Crystal record: Ba3Mg4La (P4/mmm)

The starting structure is a calculated one from the Alexandria database (agm006001255).

How was it computed?
Structure relaxed by r2SCAN in our DFT code. Also run on that structure: the hybrid HSE06 (our DFT code). Relaxed separately: PBEsol (our DFT code) and the machine-learned potential PET-OMAD-S.

Computing times, on virtual CPUs of a shared AMD EPYC server
Method | k-points | One run
r2SCAN (our DFT code) | 9×9×2 | 69 s on 1 CPU
r2SCAN (VASP) | 9×9×2 | not given
PBEsol (our DFT code) | 9×9×2 | 44 s on 1 CPU
r2SCAN+D3(BJ)-ATM (our DFT code) | 9×9×2 | 65 s on 1 CPU
HSE06 (our DFT code) | 9×9×2 | 66 s on 6 CPUs
HSEsol (our DFT code) | 9×9×2 | 65 s on 6 CPUs
PET-OMAD-S | n/a | under 1 s on 1 CPU
One run is the wall time to compute the 8-atom cell from scratch, at fixed geometry with those k-points, plus any analysis of its bands, orbitals and charges, which differs between methods.

HSE06 tends to make a metal's bands too wide and its moments too large, so a GGA is often nearer to measurement. The density of states is a broadened average over interpolated bands, and can be 20% or more from the value at the Fermi level itself.

Where are the atoms?
The crystal is tetragonal (P4/mmm). Its primitive cell in extended XYZ format, in Å:
8
Lattice="4.261 0 0 0 4.261 0 0 0 17.1561" pbc="T T T"
Mg 2.131 2.131 2.204
Mg 2.131 2.131 14.952
Mg 2.131 2.131 6.855
Mg 2.131 2.131 10.302
Ba 0 0 0
Ba 0 0 4.504
Ba 0 0 12.652
La 0 0 8.578

What is known of its stability?
At 0 K, PBEsol finds no imaginary vibration at the zone centre, though PET-OMAD-S finds a vibration that is very soft or unstable.

What does the calculation predict?
Formation energy (eV/atom): r2SCAN gives −0.060, PBEsol gives −0.061, PET-OMAD-S gives −0.053
Volume per atom (Å³): r2SCAN gives 38.94, PBEsol gives 36.53, PET-OMAD-S gives 36.48
Bulk modulus (GPa): PBEsol gives 21, PET-OMAD-S gives 20
Density of states at E_F (states/eV per atom): r2SCAN gives 0.85, HSE06 gives 0.69, PBEsol gives 0.90
Shear modulus (GPa): PBEsol gives 13, PET-OMAD-S gives 11
Debye temperature from elasticity (K): PBEsol gives 190, PET-OMAD-S gives 170
Highest phonon at Γ (cm⁻¹): PBEsol gives 176, PET-OMAD-S gives 189

It has no band gap in r2SCAN. It has none in HSE06 or HSEsol either.